Relaxed structures from a DFT study of Re on Hf's site in HfO2 (P21/c)

They can include metastable forms and reference structures, such as a clean host or a free molecule. Learned potentials proposed many of the starting structures, and made any amorphous part.

A periodic cell (Hf23O48Re, charge +2, net moment 1 μB), relaxed in DD-RSH-CAM:
72
Lattice="5.9776 -5.1817 -5.2301 5.9776 5.1817 -5.2301 3.3847 0 10.4407" pbc="T T T"
O 8.518 0.905 -7.07
Hf 10.174 -0.25 -6.744
Hf 7.28 -2.777 -6.358
Hf 7.336 2.367 -6.323
O 8.993 -1.742 -5.97
O 10.844 1.281 -5.386
O 6.203 -1.263 -5.118
O 11.311 -1.26 -5.112
O 6.314 4.032 -4.978
O 7.957 -3.587 -4.377
O 8.073 1.683 -4.449
Hf 9.755 2.771 -4.179
Hf 9.816 -2.367 -4.114
Hf 6.877 0.208 -3.701
Hf 12.008 0.214 -3.721
O 8.563 -0.936 -3.4
O 5.418 -3.922 -2.824
O 10.44 1.317 -2.763
O 5.324 1.353 -2.719
O 5.746 -1.353 -2.505
O 10.909 -1.344 -2.513
O 5.822 3.921 -2.508
O 7.555 -4.346 -1.951
O 12.752 0.901 -1.853
O 2.499 0.901 -1.802
O 7.628 0.874 -1.836
Hf 4.206 -0.194 -1.524
Hf 9.336 -0.215 -1.542
Hf 14.438 -0.202 -1.548
Hf 6.435 -2.762 -1.085
Hf 6.466 2.382 -1.096
O 3.046 -1.702 -0.781
O 8.156 -1.73 -0.813
O 8.154 3.49 -0.808
O 4.867 1.265 -0.107
O 9.999 1.263 -0.142
O 5.357 -1.266 0.11
O 10.459 -1.258 0.099
O 7.212 -3.507 0.725
O 7.188 1.713 0.77
O 12.314 1.697 0.754
Hf 8.892 -2.371 1.071
Hf 8.902 2.8 1.081
Hf 6.009 0.22 1.512
Hf 11.128 0.213 1.502
Re 0.906 0.262 1.53
O 7.698 -0.895 1.817
O 2.398 -0.847 1.772
O 7.726 4.296 1.826
O 12.816 -0.91 1.852
O 9.549 -3.832 2.502
O 4.418 1.322 2.495
O 9.575 1.327 2.475
O 4.794 -1.328 2.696
O 10.024 -1.323 2.713
O 10.022 3.854 2.757
O 6.744 0.884 3.388
Hf 3.361 -0.2 3.721
Hf 8.462 -0.19 3.681
Hf 5.566 -2.805 4.122
Hf 5.6 2.384 4.152
O 7.285 -1.708 4.422
O 7.35 3.472 4.454
O 4.016 1.255 5.099
O 9.146 1.293 5.096
O 9.196 -3.968 5.176
O 4.481 -1.251 5.34
O 6.331 1.724 6.022
Hf 8.002 -2.349 6.28
Hf 8.047 2.818 6.329
Hf 5.145 0.223 6.755
O 6.841 -0.871 7.043

A periodic cell (Hf23O48Re, charge +1, net moment 2 μB), relaxed in DD-RSH-CAM:
72
Lattice="5.9776 -5.1817 -5.2301 5.9776 5.1817 -5.2301 3.3847 0 10.4407" pbc="T T T"
O 8.496 0.889 -7.051
Hf 10.179 -0.22 -6.75
Hf 7.307 -2.813 -6.301
Hf 7.319 2.381 -6.317
O 9.006 -1.733 -6.004
O 10.845 1.277 -5.366
O 6.203 -1.267 -5.106
O 11.311 -1.258 -5.128
O 6.266 3.988 -5.056
O 8.02 -3.538 -4.41
O 8.052 1.711 -4.439
Hf 9.742 2.801 -4.163
Hf 9.756 -2.392 -4.132
Hf 6.876 0.215 -3.701
Hf 11.993 0.208 -3.715
O 8.575 -0.894 -3.411
O 5.354 -3.886 -2.769
O 10.434 1.331 -2.754
O 5.32 1.367 -2.725
O 5.76 -1.333 -2.497
O 10.893 -1.342 -2.511
O 5.839 3.922 -2.538
O 7.586 -4.299 -1.947
O 2.506 0.888 -1.822
O 7.623 0.882 -1.831
O 12.748 0.887 -1.84
Hf 4.209 -0.197 -1.525
Hf 9.331 -0.215 -1.541
Hf 14.445 -0.216 -1.543
Hf 6.434 -2.776 -1.09
Hf 6.458 2.384 -1.091
O 3.049 -1.711 -0.797
O 8.152 -1.721 -0.805
O 8.15 3.496 -0.808
O 4.883 1.261 -0.116
O 9.997 1.259 -0.137
O 5.35 -1.262 0.115
O 10.457 -1.262 0.107
O 7.206 -3.506 0.737
O 7.195 1.712 0.771
O 12.303 1.705 0.772
Hf 8.894 -2.378 1.079
Hf 8.905 2.805 1.075
Hf 6.016 0.219 1.514
Hf 11.125 0.207 1.514
Re 0.876 0.229 1.564
O 7.706 -0.897 1.817
O 12.833 -0.894 1.831
O 2.481 -0.831 1.77
O 7.719 4.292 1.823
O 9.551 -3.845 2.514
O 4.439 1.325 2.494
O 9.569 1.329 2.479
O 4.835 -1.327 2.709
O 10.029 -1.337 2.726
O 10.025 3.85 2.729
O 6.752 0.875 3.393
Hf 3.354 -0.198 3.693
Hf 8.468 -0.21 3.687
Hf 5.575 -2.807 4.128
Hf 5.59 2.379 4.137
O 7.297 -1.728 4.421
O 7.319 3.466 4.433
O 4.008 1.254 5.098
O 9.138 1.274 5.094
O 9.181 -3.992 5.208
O 4.483 -1.251 5.33
O 6.325 1.721 6.011
Hf 8.017 -2.364 6.301
Hf 8.041 2.817 6.302
Hf 5.149 0.219 6.748
O 6.852 -0.871 7.034

A periodic cell (Hf23O48Re, net moment 3 μB), relaxed in DD-RSH-CAM:
72
Lattice="5.9776 -5.1817 -5.2301 5.9776 5.1817 -5.2301 3.3847 0 10.4407" pbc="T T T"
O 8.481 0.883 -7.032
Hf 10.172 -0.227 -6.747
Hf 7.273 -2.837 -6.313
Hf 7.311 2.404 -6.309
O 8.993 -1.736 -5.993
O 10.854 1.255 -5.367
O 11.296 -1.277 -5.115
O 6.207 -1.221 -5.111
O 6.229 4.04 -5.066
O 7.971 -3.56 -4.404
O 8.047 1.727 -4.427
Hf 9.775 2.781 -4.157
Hf 9.708 -2.418 -4.139
Hf 6.871 0.223 -3.702
Hf 11.988 0.192 -3.719
O 8.569 -0.893 -3.408
O 5.344 -3.898 -2.772
O 10.416 1.317 -2.753
O 5.319 1.354 -2.728
O 5.78 -1.343 -2.501
O 10.88 -1.35 -2.51
O 5.837 3.865 -2.489
O 12.713 0.874 -1.854
O 7.655 -4.301 -1.826
O 2.51 0.877 -1.826
O 7.619 0.87 -1.818
Hf 4.211 -0.216 -1.538
Hf 9.332 -0.217 -1.537
Hf 14.453 -0.171 -1.535
Hf 6.439 -2.793 -1.101
Hf 6.453 2.365 -1.071
O 3.057 -1.721 -0.793
O 8.157 -1.724 -0.806
O 8.158 3.476 -0.797
O 4.881 1.242 -0.114
O 9.994 1.257 -0.129
O 5.364 -1.274 0.109
O 10.463 -1.256 0.111
O 7.187 -3.483 0.767
O 7.197 1.706 0.786
O 12.299 1.703 0.782
Hf 8.898 -2.382 1.072
Hf 8.901 2.81 1.089
Hf 6.016 0.208 1.518
Hf 11.123 0.211 1.523
Re 0.973 0.116 1.732
O 2.636 -0.887 1.819
O 7.721 -0.887 1.815
O 12.829 -0.895 1.842
O 7.716 4.298 1.812
O 9.584 -3.862 2.435
O 4.447 1.311 2.488
O 9.571 1.334 2.483
O 4.92 -1.346 2.725
O 10.017 -1.341 2.724
O 10.029 3.853 2.728
O 6.765 0.898 3.383
Hf 3.41 -0.228 3.722
Hf 8.465 -0.206 3.695
Hf 5.592 -2.815 4.137
Hf 5.601 2.389 4.13
O 7.249 -1.664 4.435
O 7.307 3.493 4.433
O 8.997 -3.777 4.936
O 4.043 1.258 5.084
O 9.134 1.3 5.094
O 4.484 -1.259 5.342
O 6.349 1.724 6.002
Hf 8.059 -2.404 6.274
Hf 8.054 2.84 6.291
Hf 5.181 0.217 6.735
O 6.869 -0.885 7.036

A periodic cell (Hf23O48Re, charge -1, net moment 2 μB), relaxed in DD-RSH-CAM:
72
Lattice="5.9776 -5.1817 -5.2301 5.9776 5.1817 -5.2301 3.3847 0 10.4407" pbc="T T T"
O 8.461 0.864 -7.037
Hf 10.198 -0.212 -6.773
Hf 7.302 -2.842 -6.314
Hf 7.309 2.407 -6.319
O 9.009 -1.728 -6.025
O 10.866 1.242 -5.352
O 11.312 -1.274 -5.122
O 6.217 -1.229 -5.119
O 6.22 3.994 -5.133
O 8.026 -3.523 -4.455
O 8.046 1.728 -4.44
Hf 9.703 -2.418 -4.169
Hf 9.774 2.799 -4.158
Hf 6.878 0.221 -3.719
Hf 11.984 0.197 -3.723
O 8.585 -0.878 -3.423
O 5.322 1.335 -2.754
O 5.243 -3.86 -2.711
O 10.42 1.326 -2.749
O 5.799 -1.34 -2.516
O 10.887 -1.339 -2.51
O 5.795 3.82 -2.484
O 2.522 0.868 -1.853
O 12.723 0.876 -1.859
O 7.634 -4.3 -1.806
O 7.623 0.871 -1.831
Hf 4.222 -0.224 -1.556
Hf 9.334 -0.217 -1.546
Hf 14.463 -0.181 -1.549
Hf 6.433 -2.806 -1.113
Hf 6.448 2.367 -1.096
O 3.068 -1.733 -0.817
O 8.161 -1.724 -0.819
O 8.159 3.47 -0.808
O 4.896 1.24 -0.139
O 9.995 1.256 -0.139
O 5.37 -1.271 0.094
O 10.462 -1.258 0.102
O 7.189 -3.476 0.772
O 7.198 1.706 0.778
O 12.298 1.706 0.774
Hf 8.899 -2.385 1.059
Hf 8.901 2.811 1.069
Hf 6.018 0.207 1.505
Hf 11.121 0.213 1.518
Re 0.959 0.126 1.712
O 2.69 -0.901 1.813
O 7.728 -0.884 1.8
O 12.823 -0.887 1.813
O 7.719 4.297 1.799
O 9.593 -3.87 2.418
O 4.461 1.321 2.472
O 9.562 1.338 2.472
O 4.958 -1.343 2.721
O 10.017 -1.347 2.714
O 10.039 3.85 2.696
O 6.773 0.897 3.373
Hf 3.387 -0.229 3.676
Hf 8.471 -0.216 3.685
Hf 5.598 -2.815 4.129
Hf 5.6 2.386 4.116
O 7.259 -1.67 4.426
O 7.293 3.499 4.418
O 9.006 -3.785 4.926
O 4.045 1.258 5.067
O 9.134 1.286 5.078
O 4.484 -1.257 5.318
O 6.356 1.723 5.985
Hf 8.076 -2.422 6.278
Hf 8.069 2.858 6.28
Hf 5.189 0.215 6.71
O 6.878 -0.893 7.018

A periodic cell (Hf23O48Re, charge -3), relaxed in DD-RSH-CAM:
72
Lattice="5.9776 -5.1817 -5.2301 5.9776 5.1817 -5.2301 3.3847 0 10.4407" pbc="T T T"
O 8.462 0.823 -7.012
Hf 10.252 -0.203 -6.748
Hf 7.32 -2.861 -6.308
Hf 7.305 2.416 -6.312
O 9.033 -1.741 -6.045
O 10.809 1.265 -5.281
O 6.156 3.85 -5.26
O 6.248 -1.256 -5.126
O 11.312 -1.28 -5.107
O 8.042 -3.466 -4.458
O 8.021 1.782 -4.394
Hf 9.721 -2.394 -4.159
Hf 9.776 2.844 -4.144
Hf 12.017 0.248 -3.752
Hf 6.878 0.212 -3.716
O 8.612 -0.834 -3.446
Re 7.084 -4.731 -3.118
O 5.336 1.366 -2.755
O 10.404 1.346 -2.715
O 5.175 -3.803 -2.627
O 5.813 -1.302 -2.537
O 10.893 -1.322 -2.508
O 5.83 3.859 -2.484
O 2.532 0.85 -1.857
O 7.596 0.807 -1.795
O 12.703 0.843 -1.83
Hf 4.239 -0.231 -1.561
Hf 9.36 -0.209 -1.545
Hf 14.466 -0.204 -1.55
O 7.231 -4.673 -1.056
Hf 6.461 -2.817 -1.086
Hf 6.462 2.382 -1.105
O 3.085 -1.758 -0.856
O 8.226 -1.799 -0.852
O 8.277 3.309 -0.908
O 4.902 1.247 -0.145
O 10.016 1.237 -0.119
O 5.369 -1.241 0.07
O 10.481 -1.247 0.111
O 12.324 1.709 0.782
O 7.182 1.755 0.794
O 7.107 -3.269 0.977
Hf 8.935 2.81 1.04
Hf 8.916 -2.382 1.083
Hf 6.008 0.213 1.514
Hf 11.161 0.22 1.528
O 2.74 -0.747 1.668
O 7.759 4.34 1.74
O 12.858 -0.88 1.81
O 7.79 -0.785 1.753
O 9.604 -3.872 2.427
O 4.487 1.355 2.475
O 9.585 1.353 2.474
O 10.029 -1.358 2.714
O 4.977 -1.33 2.699
O 10.057 3.856 2.674
O 6.781 0.888 3.385
Hf 3.145 -0.132 3.565
Hf 8.484 -0.218 3.678
Hf 5.58 -2.779 4.117
Hf 5.578 2.371 4.123
O 7.299 -1.699 4.388
O 7.242 3.503 4.401
O 9.031 -3.829 4.94
O 9.138 1.228 5.083
O 4.014 1.266 5.074
O 4.546 -1.302 5.365
O 6.357 1.716 5.979
Hf 8.125 -2.445 6.284
Hf 8.097 2.872 6.264
Hf 5.189 0.192 6.688
O 6.91 -0.885 6.99

A periodic cell (Hf23O48Re, charge -1), relaxed in DD-RSH-CAM:
72
Lattice="5.9776 -5.1817 -5.2301 5.9776 5.1817 -5.2301 3.3847 0 10.4407" pbc="T T T"
O 8.466 0.853 -7.042
Hf 10.212 -0.206 -6.777
Hf 7.339 -2.847 -6.286
Hf 7.308 2.391 -6.325
O 9.025 -1.722 -6.04
O 10.865 1.254 -5.337
O 6.238 3.897 -5.171
O 6.219 -1.27 -5.113
O 11.332 -1.258 -5.129
O 8.071 -3.465 -4.461
O 8.05 1.714 -4.446
Hf 9.729 -2.397 -4.169
Hf 9.742 2.823 -4.157
Hf 6.88 0.212 -3.722
Hf 11.986 0.21 -3.713
O 8.6 -0.862 -3.422
O 5.327 1.331 -2.755
O 5.224 -3.848 -2.686
O 10.435 1.343 -2.742
O 5.801 -1.337 -2.511
O 10.896 -1.328 -2.501
O 5.78 3.829 -2.516
O 7.612 -4.266 -1.895
O 2.532 0.867 -1.852
O 7.628 0.886 -1.84
O 12.754 0.891 -1.848
Hf 4.228 -0.22 -1.551
Hf 9.331 -0.213 -1.543
Hf 14.472 -0.216 -1.545
Hf 6.439 -2.813 -1.107
Hf 6.444 2.383 -1.11
O 3.071 -1.738 -0.828
O 8.155 -1.707 -0.803
O 8.15 3.49 -0.81
O 4.902 1.251 -0.143
O 9.996 1.26 -0.141
O 5.358 -1.258 0.103
O 10.46 -1.26 0.108
O 7.212 -3.498 0.756
O 7.206 1.707 0.766
O 12.295 1.708 0.773
Hf 8.907 -2.386 1.07
Hf 8.909 2.814 1.059
Hf 6.024 0.218 1.503
Hf 11.13 0.206 1.522
Re 0.847 0.215 1.572
O 2.586 -0.868 1.783
O 7.716 -0.898 1.807
O 12.817 -0.894 1.81
O 7.719 4.288 1.817
O 9.579 -3.866 2.478
O 4.468 1.336 2.472
O 9.561 1.335 2.469
O 4.901 -1.324 2.71
O 10.021 -1.349 2.72
O 10.045 3.846 2.682
O 6.772 0.884 3.38
Hf 3.334 -0.199 3.639
Hf 8.478 -0.228 3.687
Hf 5.588 -2.804 4.127
Hf 5.597 2.378 4.128
O 7.296 -1.718 4.417
O 7.281 3.501 4.426
O 9.114 -3.94 5.126
O 9.138 1.248 5.079
O 4.023 1.259 5.078
O 4.49 -1.253 5.311
O 6.348 1.715 5.988
Hf 8.069 -2.421 6.302
Hf 8.077 2.856 6.286
Hf 5.181 0.212 6.717
O 6.88 -0.89 7.012

A periodic cell (Hf23O48Re, charge -2, net moment 1 μB), relaxed in HSE06:
72
Lattice="5.9776 -5.1817 -5.2301 5.9776 5.1817 -5.2301 3.3847 0 10.4407" pbc="T T T"
O 8.462 0.847 -7.033
Hf 10.186 -0.239 -6.748
Hf 7.278 -2.877 -6.288
Hf 7.295 2.398 -6.305
O 8.99 -1.733 -5.998
O 10.867 1.216 -5.354
O 11.303 -1.285 -5.08
O 6.217 -1.241 -5.1
O 6.226 3.953 -5.097
O 8.075 1.661 -4.468
O 8.019 -3.532 -4.425
Hf 9.822 2.737 -4.175
Hf 9.699 -2.412 -4.129
Hf 6.86 0.226 -3.71
Hf 11.984 0.189 -3.688
O 8.552 -0.907 -3.375
O 5.278 -3.872 -2.705
O 5.303 1.331 -2.738
O 10.407 1.301 -2.736
O 10.865 -1.36 -2.471
O 5.784 -1.317 -2.508
O 5.783 3.803 -2.441
O 7.638 0.922 -1.851
O 7.797 -3.882 -1.83
O 2.499 0.856 -1.84
O 12.705 0.881 -1.829
Hf 4.191 -0.229 -1.549
Hf 9.322 -0.223 -1.509
Hf 14.453 -0.192 -1.5
Hf 6.388 -2.753 -1.092
Hf 6.422 2.345 -1.063
O 3.095 -1.797 -0.873
O 8.104 3.504 -0.764
O 8.08 -1.579 -0.695
O 4.868 1.233 -0.13
O 9.974 1.248 -0.122
O 5.357 -1.257 0.109
O 10.461 -1.27 0.13
O 7.175 -3.494 0.791
O 7.21 1.667 0.783
O 12.293 1.69 0.796
Hf 8.899 -2.396 1.081
Hf 8.906 2.822 1.086
Hf 6.007 0.189 1.532
Hf 11.111 0.21 1.53
O 2.671 -1.01 1.645
O 12.812 -0.904 1.836
O 7.708 -0.922 1.867
Re 1.053 0.131 1.871
O 7.694 4.267 1.851
O 9.569 -3.891 2.433
O 4.458 1.305 2.452
O 9.555 1.333 2.49
O 4.956 -1.353 2.711
O 10.018 -1.363 2.738
O 10.026 3.851 2.729
O 6.784 0.907 3.385
Hf 3.151 -0.2 3.483
Hf 8.469 -0.237 3.715
Hf 5.553 -2.781 4.143
Hf 5.568 2.341 4.146
O 7.235 -1.661 4.457
O 7.26 3.508 4.456
O 8.962 -3.768 4.923
O 4.022 1.245 5.078
O 9.118 1.272 5.099
O 4.491 -1.314 5.371
O 6.355 1.698 6.002
Hf 8.065 -2.431 6.298
Hf 8.072 2.861 6.299
Hf 5.145 0.197 6.686
O 6.863 -0.893 7.016

A periodic cell (Hf23O48Re, charge -2, net moment 1 μB), relaxed in DD-RSH-CAM:
72
Lattice="5.9776 -5.1817 -5.2301 5.9776 5.1817 -5.2301 3.3847 0 10.4407" pbc="T T T"
O 8.47 0.86 -7.049
Hf 10.184 -0.233 -6.748
Hf 7.285 -2.873 -6.289
Hf 7.297 2.399 -6.305
O 8.984 -1.716 -5.983
O 10.878 1.219 -5.354
O 11.291 -1.292 -5.072
O 6.203 -1.244 -5.094
O 6.211 3.935 -5.106
O 8.077 1.651 -4.48
O 8.025 -3.537 -4.443
Hf 9.808 2.735 -4.173
Hf 9.689 -2.416 -4.124
Hf 6.861 0.222 -3.708
Hf 11.988 0.186 -3.691
O 8.544 -0.916 -3.361
O 5.288 -3.864 -2.704
O 5.312 1.327 -2.743
O 10.416 1.299 -2.744
O 10.854 -1.355 -2.465
O 5.774 -1.314 -2.499
O 5.766 3.803 -2.436
O 7.823 -3.869 -1.854
O 2.51 0.871 -1.854
O 7.646 0.937 -1.866
O 12.717 0.899 -1.851
Hf 4.187 -0.23 -1.548
Hf 9.313 -0.221 -1.509
Hf 14.447 -0.193 -1.504
Hf 6.402 -2.761 -1.096
Hf 6.424 2.348 -1.066
O 3.082 -1.782 -0.852
O 8.091 3.523 -0.75
O 8.07 -1.564 -0.679
O 4.879 1.23 -0.134
O 9.986 1.251 -0.129
O 5.348 -1.271 0.113
O 10.447 -1.273 0.137
O 7.189 -3.513 0.771
O 7.218 1.652 0.766
O 12.302 1.677 0.778
Hf 8.893 -2.397 1.082
Hf 8.899 2.818 1.085
Hf 6.012 0.182 1.53
Hf 11.118 0.208 1.529
O 2.67 -1.016 1.677
O 7.696 -0.942 1.886
O 12.805 -0.915 1.852
Re 1.052 0.138 1.868
O 7.684 4.25 1.869
O 9.582 -3.892 2.427
O 4.473 1.303 2.448
O 9.566 1.33 2.483
O 4.947 -1.351 2.719
O 10.008 -1.359 2.743
O 10.016 3.85 2.728
O 6.793 0.92 3.368
Hf 3.159 -0.192 3.501
Hf 8.464 -0.237 3.715
Hf 5.56 -2.779 4.14
Hf 5.577 2.346 4.142
O 7.225 -1.646 4.475
O 7.244 3.529 4.475
O 8.969 -3.763 4.912
O 4.039 1.25 5.075
O 9.128 1.268 5.095
O 4.476 -1.312 5.371
O 6.366 1.682 5.985
Hf 8.061 -2.435 6.295
Hf 8.068 2.859 6.3
Hf 5.152 0.195 6.688
O 6.853 -0.91 7.034
